Mg2CuInS4 (I-42m)

The starting structure is a calculated one, made by putting other elements into a structure from the Materials Project or the Crystallography Open Database and relaxing it with the learned potential PET-OMat.

Structure relaxed by HSE06 in our DFT code. Relaxed separately: r2SCAN (our DFT code) and the machine-learned potential PET-OMat-S.

Computing times, on virtual CPUs of a shared AMD EPYC server
Method | k-points | One run
HSE06 (our DFT code) | 7×7×7 | 72 s on 8 CPUs
HSE06 (VASP) | 3×3×3 | not given
r2SCAN (our DFT code) | 7×7×7 | 90 s on 1 CPU
r2SCAN+D4 (our DFT code) | 7×7×7 | 56 s on 1 CPU
HSEsol (our DFT code) | 3×3×3 | 64 s on 1 CPU
PET-OMat-S | n/a | under 1 s on 1 CPU
One run is the wall time to compute the 8-atom cell from scratch, at fixed geometry with those k-points, plus any analysis of its bands, orbitals and charges, which differs between methods. Semilocal runs correct the energies, forces and stresses of HSE06 (VASP) and HSEsol (our DFT code) for a coarse k-mesh, and a single run's time leaves them out.

The formation energy's elemental references include the S8 molecule.

The crystal is tetragonal (I-42m). Its primitive cell in POSCAR format:
Mg2CuInS4
1.0
-2.8128 2.8128 5.5968
2.8128 -2.8128 5.5968
2.8128 2.8128 -5.5968
Mg S Cu In
2 4 1 1
Direct
0.25 0.75 0.5
0.75 0.25 0.5
0.8813 0.3648 0
0.6352 0.6352 0.5165
0.3648 0.8813 0
0.1187 0.1187 0.4835
0 0 0
0.5 0.5 0

Mg has 4 S at 2.45 Å; In has 4 S at 2.47 Å; Cu has 4 S at 2.37 Å.

At 0 K, PBEsol in our DFT code finds no imaginary vibration at the zone centre.

Band gap (eV): HSE06 gives 2.47, r2SCAN gives 1.53
Formation energy (eV/atom): HSE06 gives −1.100, r2SCAN gives −1.149, PET-OMat-S gives −0.947
Volume per atom (Å³): HSE06 gives 22.14, r2SCAN gives 21.94, PET-OMat-S gives 22.38
Bulk modulus (GPa): PET-OMat-S gives 60
Harmonic-mean electron mass (m_e): r2SCAN gives 0.228
Shear modulus (GPa): PET-OMat-S gives 22

In HSE06 the gap is direct; the valence edge is mainly Cu d and S p; the conduction edge is mainly S s and In s.